Relaxed structures: CdPtCl6

In CdPtCl6, every Pt atom was replaced by Ti, Mo or Hf. Each began in the structure of CdPtCl6, and the atoms and the lattice relaxed within its symmetry.

CdPtCl6 (R-3m), unstable to distortion according to a learned potential, relaxed in rev-vdW-DF2 (VASP):
{"group": "R-3m", "cell": {"a": 10.958, "c": 6.648}, "sites": [["Cd", "3b", 0, 0, 0.5], ["Cl", "18h", 0.0984, 0.1968, 0.2124], ["Pt", "3a", 0, 0, 0]]}

CdHfCl6 (R-3m), held on the lattice of CdPtCl6, relaxed in rev-vdW-DF2 (VASP):
{"group": "R-3m", "cell": {"a": 10.97, "c": 6.647}, "sites": [["Cd", "3b", 0, 0, 0.5], ["Cl", "18h", 0.1015, 0.203, 0.2203], ["Hf", "3a", 0, 0, 0]]}
